Relaxed structures: Ga2SeS

In Ga2SeS, a fraction x of the Ga atoms was replaced by Al. Every composition used one cell of 8 atoms with 4 of these sites, and the atoms and the lattice relaxed.

Ga2SeS (P2/m), relaxed in BLYP+D3(BJ) (our DFT code):
{"group": "P2/m", "cell": {"a": 6.445, "b": 3.735, "c": 7.932, "beta": 104.79}, "sites": [["Ga", "2m", 0.0523, 0, 0.159], ["Ga", "2n", 0.4538, 0.5, 0.8412], ["S", "2n", 0.2589, 0.5, 0.2934], ["Se", "2m", 0.2357, 0, 0.6839]]}

AlGa3Se2S2 (Pm), relaxed in rVV10 (VASP):
{"group": "Pm", "cell": {"a": 6.493, "b": 3.755, "c": 8.183, "beta": 104.52}, "sites": [["Al", "1a", 0.9438, 0, 0.8301], ["Ga", "1a", 0.0527, 0, 0.1471], ["Ga", "1b", 0.4524, 0.5, 0.8522], ["Ga", "1b", 0.5459, 0.5, 0.1647], ["S", "1b", 0.2554, 0.5, 0.2889], ["S", "1b", 0.7434, 0.5, 0.7163], ["Se", "1a", 0.2381, 0, 0.6892], ["Se", "1a", 0.7682, 0, 0.3115]]}

AlGa3Se2S2 (Pm), relaxed in r2SCAN+D3(BJ) (our DFT code):
{"group": "Pm", "cell": {"a": 6.355, "b": 3.677, "c": 8.191, "beta": 104.36}, "sites": [["Al", "1a", 0.9448, 0, 0.8348], ["Ga", "1a", 0.0529, 0, 0.1472], ["Ga", "1b", 0.4532, 0.5, 0.8537], ["Ga", "1b", 0.5452, 0.5, 0.1599], ["S", "1b", 0.2557, 0.5, 0.2844], ["S", "1b", 0.7422, 0.5, 0.7198], ["Se", "1a", 0.2402, 0, 0.6963], ["Se", "1a", 0.7658, 0, 0.304]]}

AlGa3Se2S2 (Pm), relaxed in SCAN+rVV10 (VASP):
{"group": "Pm", "cell": {"a": 6.358, "b": 3.676, "c": 8.213, "beta": 104.79}, "sites": [["Al", "1a", 0.9427, 0, 0.8361], ["Ga", "1a", 0.0536, 0, 0.1478], ["Ga", "1b", 0.4507, 0.5, 0.853], ["Ga", "1b", 0.5486, 0.5, 0.158], ["S", "1b", 0.2596, 0.5, 0.2836], ["S", "1b", 0.7401, 0.5, 0.7205], ["Se", "1a", 0.2357, 0, 0.6959], ["Se", "1a", 0.769, 0, 0.3051]]}

AlGaSeS (Pm), relaxed in rVV10 (VASP):
{"group": "Pm", "cell": {"a": 6.486, "b": 3.749, "c": 8.208, "beta": 104.33}, "sites": [["Al", "1a", 0.0565, 0, 0.1773], ["Al", "1b", 0.4538, 0.5, 0.8234], ["Ga", "1a", 0.9482, 0, 0.8605], ["Ga", "1b", 0.5471, 0.5, 0.1401], ["S", "1b", 0.2584, 0.5, 0.2839], ["S", "1b", 0.7462, 0.5, 0.7136], ["Se", "1a", 0.2319, 0, 0.6907], ["Se", "1a", 0.7579, 0, 0.3104]]}

AlGaSeS (Pm), relaxed in r2SCAN+D3(BJ) (our DFT code):
{"group": "Pm", "cell": {"a": 6.356, "b": 3.676, "c": 8.219, "beta": 104.13}, "sites": [["Al", "1a", 0.0552, 0, 0.1712], ["Al", "1b", 0.4543, 0.5, 0.8294], ["Ga", "1a", 0.9483, 0, 0.8591], ["Ga", "1b", 0.5465, 0.5, 0.1413], ["S", "1b", 0.2585, 0.5, 0.2806], ["S", "1b", 0.7475, 0.5, 0.7176], ["Se", "1a", 0.233, 0, 0.6966], ["Se", "1a", 0.7567, 0, 0.3042]]}

AlGaSeS (Pm), relaxed in BLYP+D3(BJ) (our DFT code):
{"group": "Pm", "cell": {"a": 6.407, "b": 3.708, "c": 7.945, "beta": 104.61}, "sites": [["Al", "1a", 0.057, 0, 0.1808], ["Al", "1b", 0.4528, 0.5, 0.8202], ["Ga", "1a", 0.948, 0, 0.8586], ["Ga", "1b", 0.5474, 0.5, 0.1418], ["S", "1b", 0.2602, 0.5, 0.2901], ["S", "1b", 0.7447, 0.5, 0.7071], ["Se", "1a", 0.231, 0, 0.6858], ["Se", "1a", 0.7589, 0, 0.3156]]}

AlGaSeS (Pm), relaxed in LDA (CP2K):
{"group": "Pm", "cell": {"a": 6.284, "b": 3.639, "c": 8.072, "beta": 104.11}, "sites": [["Al", "1a", 0.0539, 0, 0.1713], ["Al", "1b", 0.4551, 0.5, 0.8293], ["Ga", "1a", 0.9472, 0, 0.8566], ["Ga", "1b", 0.5475, 0.5, 0.1439], ["S", "1b", 0.2595, 0.5, 0.2858], ["S", "1b", 0.7463, 0.5, 0.7108], ["Se", "1a", 0.2322, 0, 0.6909], ["Se", "1a", 0.7582, 0, 0.3116]]}

Al3GaSe2S2 (Pm), relaxed in rVV10 (VASP):
{"group": "Pm", "cell": {"a": 6.459, "b": 3.735, "c": 8.258, "beta": 104.34}, "sites": [["Al", "1a", 0.0567, 0, 0.1682], ["Al", "1a", 0.9451, 0, 0.8465], ["Al", "1b", 0.4533, 0.5, 0.8329], ["Ga", "1b", 0.5462, 0.5, 0.1475], ["S", "1b", 0.2579, 0.5, 0.2866], ["S", "1b", 0.7452, 0.5, 0.7163], ["Se", "1a", 0.2337, 0, 0.6913], ["Se", "1a", 0.7619, 0, 0.3106]]}

Al3GaSe2S2 (Pm), relaxed in r2SCAN+D3(BJ) (our DFT code):
{"group": "Pm", "cell": {"a": 6.341, "b": 3.669, "c": 8.273, "beta": 104.21}, "sites": [["Al", "1a", 0.0564, 0, 0.1657], ["Al", "1a", 0.9451, 0, 0.8464], ["Al", "1b", 0.4535, 0.5, 0.837], ["Ga", "1b", 0.5459, 0.5, 0.1473], ["S", "1b", 0.2594, 0.5, 0.2839], ["S", "1b", 0.7443, 0.5, 0.7184], ["Se", "1a", 0.2351, 0, 0.6966], ["Se", "1a", 0.7602, 0, 0.3045]]}

Al3GaSe2S2 (Pm), relaxed in SCAN+rVV10 (VASP):
{"group": "Pm", "cell": {"a": 6.346, "b": 3.668, "c": 8.3, "beta": 104.3}, "sites": [["Al", "1a", 0.0565, 0, 0.1651], ["Al", "1a", 0.9435, 0, 0.8464], ["Al", "1b", 0.4534, 0.5, 0.838], ["Ga", "1b", 0.548, 0.5, 0.1469], ["S", "1b", 0.2595, 0.5, 0.2818], ["S", "1b", 0.7427, 0.5, 0.7189], ["Se", "1a", 0.2345, 0, 0.698], ["Se", "1a", 0.7619, 0, 0.3048]]}

Al2SeS (P2/m), relaxed in HSE06+D3 (VASP):
{"group": "P2/m", "cell": {"a": 6.316, "b": 3.655, "c": 8.495, "beta": 103.6}, "sites": [["Al", "2m", 0.0528, 0, 0.1555], ["Al", "2n", 0.4554, 0.5, 0.8444], ["S", "2n", 0.2536, 0.5, 0.2765], ["Se", "2m", 0.2397, 0, 0.7011]]}

Al2SeS (P2/m), relaxed in rVV10 (VASP):
{"group": "P2/m", "cell": {"a": 6.439, "b": 3.728, "c": 8.298, "beta": 104.09}, "sites": [["Al", "2m", 0.0541, 0, 0.1603], ["Al", "2n", 0.4547, 0.5, 0.8397], ["S", "2n", 0.2555, 0.5, 0.2845], ["Se", "2m", 0.2374, 0, 0.6903]]}

Al2SeS (P2/m), relaxed in r2SCAN+D3(BJ) (our DFT code):
{"group": "P2/m", "cell": {"a": 6.331, "b": 3.664, "c": 8.325, "beta": 103.91}, "sites": [["Al", "2m", 0.0539, 0, 0.1589], ["Al", "2n", 0.4542, 0.5, 0.8411], ["S", "2n", 0.2555, 0.5, 0.2823], ["Se", "2m", 0.2379, 0, 0.6951]]}

Al2SeS (P2/m), relaxed in BLYP+D3(BJ) (our DFT code):
{"group": "P2/m", "cell": {"a": 6.353, "b": 3.681, "c": 8.023, "beta": 104.37}, "sites": [["Al", "2m", 0.0545, 0, 0.1628], ["Al", "2n", 0.4539, 0.5, 0.8374], ["S", "2n", 0.2573, 0.5, 0.2908], ["Se", "2m", 0.2364, 0, 0.6853]]}

Al2SeS (P2/m), relaxed in SCAN+rVV10 (VASP):
{"group": "P2/m", "cell": {"a": 6.332, "b": 3.664, "c": 8.361, "beta": 104.0}, "sites": [["Al", "2m", 0.0544, 0, 0.1583], ["Al", "2n", 0.4539, 0.5, 0.8418], ["S", "2n", 0.2563, 0.5, 0.281], ["Se", "2m", 0.2373, 0, 0.6962]]}

Al2SeS (P2/m), relaxed in LDA (CP2K):
{"group": "P2/m", "cell": {"a": 6.252, "b": 3.622, "c": 8.188, "beta": 103.86}, "sites": [["Al", "2m", 0.0533, 0, 0.1602], ["Al", "2n", 0.4543, 0.5, 0.8398], ["S", "2n", 0.2564, 0.5, 0.2885], ["Se", "2m", 0.2369, 0, 0.6883]]}
